Relaxed structures: MgCdTe2

One point defect at a time was put into MgCdTe2: Mg vacancy; Cd vacancy; Mg-on-Te antisite (next to 3 Cd and 1 Mg). The perfect cell has 36 atoms. Its lattice was held, and the atoms relaxed.

A neutral Mg vacancy in MgCdTe2 (P3m1), 36-atom cell, spin-polarized, relaxed in PBEsol (VASP):
{"group": "R3m", "cell": {"a": 13.727, "c": 22.388}, "sites": [["Cd", "9b", 0.1057, 0.2114, 0.1103], ["Cd", "9b", 0.1103, 0.5551, 0.1116], ["Cd", "9b", 0.111, 0.222, 0.7835], ["Mg", "3a", 0, 0, 0.2761], ["Mg", "3a", 0, 0, 0.6101], ["Mg", "18c", 0.0024, 0.3292, 0.9424], ["Te", "3a", 0, 0, 0.0547], ["Te", "3a", 0, 0, 0.4017], ["Te", "3a", 0, 0, 0.7356], ["Te", "9b", 0.1018, 0.2037, 0.9076], ["Te", "9b", 0.1104, 0.5552, 0.2374], ["Te", "9b", 0.1107, 0.5554, 0.9031], ["Te", "18c", 0.0018, 0.3341, 0.7356]]}

A neutral Cd vacancy in MgCdTe2 (P3m1), 36-atom cell, relaxed in PBEsol (VASP):
{"group": "R3m", "cell": {"a": 13.727, "c": 22.388}, "sites": [["Cd", "3a", 0, 0, 0.224], ["Cd", "3a", 0, 0, 0.556], ["Cd", "18c", 0.0073, 0.338, 0.5556], ["Mg", "9b", 0.2111, 0.1055, 0.0532], ["Mg", "9b", 0.2212, 0.4423, 0.0536], ["Mg", "9b", 0.2213, 0.1106, 0.7249], ["Te", "3a", 0, 0, 0.0014], ["Te", "3a", 0, 0, 0.3494], ["Te", "3a", 0, 0, 0.6815], ["Te", "9b", 0.2026, 0.1013, 0.8499], ["Te", "9b", 0.2216, 0.4433, 0.1798], ["Te", "9b", 0.2221, 0.4441, 0.8462], ["Te", "18c", 0.0005, 0.3354, 0.3487]]}
